Relaxed structures: Zr5Sn3C

One point defect at a time was put into Zr5Sn3C: Zr vacancy (8-fold site); Sn-on-Zr antisite (8-fold site); Zr vacancy (17-fold site). The perfect cell has 36 atoms. Its lattice was held, and the atoms relaxed.

Zr5Sn3C (P63/mcm), relaxed in r2SCAN:
{"group": "P6_3/mcm", "cell": {"a": 8.478, "c": 5.852}, "sites": [["C", "2b", 0, 0, 0], ["Sn", "6g", 0, 0.4041, 0.75], ["Zr", "4d", "1/3", "2/3", 0], ["Zr", "6g", 0, 0.2192, 0.25]]}

Zr5Sn3C (P63/mcm), relaxed in PBEsol:
{"group": "P6_3/mcm", "cell": {"a": 8.403, "c": 5.782}, "sites": [["C", "2b", 0, 0, 0], ["Sn", "6g", 0, 0.4041, 0.75], ["Zr", "4d", "1/3", "2/3", 0], ["Zr", "6g", 0, 0.2197, 0.25]]}

A neutral Zr vacancy (8-fold site) in Zr5Sn3C (P63/mcm), 36-atom cell, relaxed in r2SCAN:
{"group": "P312", "cell": {"a": 8.478, "c": 11.704}, "sites": [["C", "1a", 0, 0, 0], ["C", "1b", 0, 0, 0.5], ["C", "2g", 0, 0, 0.2492], ["Sn", "6l", 0.002, 0.4051, 0.3739], ["Sn", "6l", 0.0066, 0.4089, 0.8806], ["Zr", "1d", "1/3", "2/3", 0.5], ["Zr", "1e", "2/3", "1/3", 0], ["Zr", "1f", "2/3", "1/3", 0.5], ["Zr", "2h", "1/3", "2/3", 0.2421], ["Zr", "2i", "2/3", "1/3", 0.2496], ["Zr", "6l", 0.2187, 0.003, 0.1266], ["Zr", "6l", 0.2194, 0.0007, 0.6242]]}

A neutral Zr vacancy (8-fold site) in Zr5Sn3C (P63/mcm), 36-atom cell, relaxed in PBEsol:
{"group": "P312", "cell": {"a": 8.403, "c": 11.564}, "sites": [["C", "1a", 0, 0, 0], ["C", "1b", 0, 0, 0.5], ["C", "2g", 0, 0, 0.2496], ["Sn", "6l", 0.0018, 0.405, 0.3737], ["Sn", "6l", 0.0075, 0.4094, 0.8812], ["Zr", "1d", "1/3", "2/3", 0.5], ["Zr", "1e", "2/3", "1/3", 0], ["Zr", "1f", "2/3", "1/3", 0.5], ["Zr", "2h", "1/3", "2/3", 0.2426], ["Zr", "2i", "2/3", "1/3", 0.2491], ["Zr", "6l", 0.2193, 0.0033, 0.1267], ["Zr", "6l", 0.2196, 0.0003, 0.6245]]}

A neutral Sn-on-Zr antisite (8-fold site) in Zr5Sn3C (P63/mcm), 36-atom cell, relaxed in r2SCAN:
{"group": "P312", "cell": {"a": 8.478, "c": 11.704}, "sites": [["C", "1a", 0, 0, 0], ["C", "1b", 0, 0, 0.5], ["C", "2g", 0, 0, 0.2487], ["Sn", "1c", "1/3", "2/3", 0], ["Sn", "6l", 0.0037, 0.4066, 0.376], ["Sn", "6l", 0.4065, 0.0091, 0.8708], ["Zr", "1d", "1/3", "2/3", 0.5], ["Zr", "1e", "2/3", "1/3", 0], ["Zr", "1f", "2/3", "1/3", 0.5], ["Zr", "2h", "1/3", "2/3", 0.242], ["Zr", "2i", "2/3", "1/3", 0.2539], ["Zr", "6l", 0.0006, 0.2171, 0.1261], ["Zr", "6l", 0.2206, 0.0016, 0.6248]]}

A neutral Sn-on-Zr antisite (8-fold site) in Zr5Sn3C (P63/mcm), 36-atom cell, relaxed in PBEsol:
{"group": "P312", "cell": {"a": 8.403, "c": 11.564}, "sites": [["C", "1a", 0, 0, 0], ["C", "1b", 0, 0, 0.5], ["C", "2g", 0, 0, 0.2488], ["Sn", "1c", "1/3", "2/3", 0], ["Sn", "6l", 0.0036, 0.4063, 0.376], ["Sn", "6l", 0.4065, 0.009, 0.8708], ["Zr", "1d", "1/3", "2/3", 0.5], ["Zr", "1e", "2/3", "1/3", 0], ["Zr", "1f", "2/3", "1/3", 0.5], ["Zr", "2h", "1/3", "2/3", 0.243], ["Zr", "2i", "2/3", "1/3", 0.2541], ["Zr", "6l", 0.0009, 0.2179, 0.1256], ["Zr", "6l", 0.2206, 0.0014, 0.6251]]}

A neutral Zr vacancy (17-fold site) in Zr5Sn3C (P63/mcm), 36-atom cell, relaxed in r2SCAN:
{"group": "Amm2", "cell": {"a": 11.704, "b": 14.685, "c": 8.478}, "sites": [["C", "4c", 0.1305, 0, 0.9882], ["C", "4c", 0.3761, 0, 0.9964], ["Sn", "2a", 0, 0, 0.6013], ["Sn", "2b", 0.5, 0, 0.5926], ["Sn", "4c", 0.2513, 0, 0.4013], ["Sn", "4d", 0, 0.1949, 0.2072], ["Sn", "4e", 0.5, 0.2007, 0.2024], ["Sn", "8f", 0.2509, 0.2018, 0.8005], ["Zr", "2b", 0.5, 0, 0.2129], ["Zr", "4c", 0.2578, 0, 0.773], ["Zr", "4d", 0, 0.1039, 0.9009], ["Zr", "4e", 0.5, 0.1104, 0.8877], ["Zr", "8f", 0.1246, 0.1674, 0.5056], ["Zr", "8f", 0.2467, 0.106, 0.1063], ["Zr", "8f", 0.375, 0.1674, 0.5024]]}

A neutral Zr vacancy (17-fold site) in Zr5Sn3C (P63/mcm), 36-atom cell, relaxed in PBEsol:
{"group": "Amm2", "cell": {"a": 11.564, "b": 14.554, "c": 8.403}, "sites": [["C", "4c", 0.1297, 0, 0.9889], ["C", "4c", 0.3759, 0, 0.9965], ["Sn", "2a", 0, 0, 0.5967], ["Sn", "2b", 0.5, 0, 0.5932], ["Sn", "4c", 0.2478, 0, 0.4017], ["Sn", "4d", 0, 0.1913, 0.2074], ["Sn", "4e", 0.5, 0.201, 0.2024], ["Sn", "8f", 0.2516, 0.2017, 0.8008], ["Zr", "2b", 0.5, 0, 0.2143], ["Zr", "4c", 0.2574, 0, 0.7725], ["Zr", "4d", 0, 0.1048, 0.8971], ["Zr", "4e", 0.5, 0.1107, 0.8878], ["Zr", "8f", 0.1243, 0.1695, 0.5071], ["Zr", "8f", 0.2471, 0.1067, 0.1068], ["Zr", "8f", 0.3748, 0.1667, 0.5022]]}
